Relaxed structures: EuO

Films of EuO with (110) faces were cut to different thicknesses. Each has the bulk's composition, and bare surfaces. The in-plane lattice was held at the bulk's, and all atoms relaxed.

The (110) surface of EuO (Fm-3m), 3.5 Å film, spin-polarized, relaxed in PBEsol:
4
Lattice="3.5124 0 0 0 4.9673 0 0 0 14.7551" pbc="T T F"
Eu 1.756 2.484 6.48
O 1.756 0 6.911
O 0 2.484 7.844
Eu 0 0 8.275

The (110) surface of EuO (Fm-3m), 5.3 Å film, spin-polarized, relaxed in PBEsol:
6
Lattice="3.5124 0 0 0 4.9673 0 0 0 16.5102" pbc="T T F"
Eu 1.756 2.484 6.493
O 1.756 0 6.715
Eu 0 0 8.255
O 0 2.484 8.255
O 1.756 0 9.795
Eu 1.756 2.484 10.018

The (110) surface of EuO (Fm-3m), 7.0 Å film, spin-polarized, relaxed in PBEsol:
8
Lattice="3.5124 0 0 0 4.9673 0 0 0 18.2653" pbc="T T F"
Eu 1.756 2.484 6.468
O 1.756 0 6.794
O 0 2.484 8.042
Eu 0 0 8.221
Eu 1.756 2.484 10.045
O 1.756 0 10.223
O 0 2.484 11.471
Eu 0 0 11.797
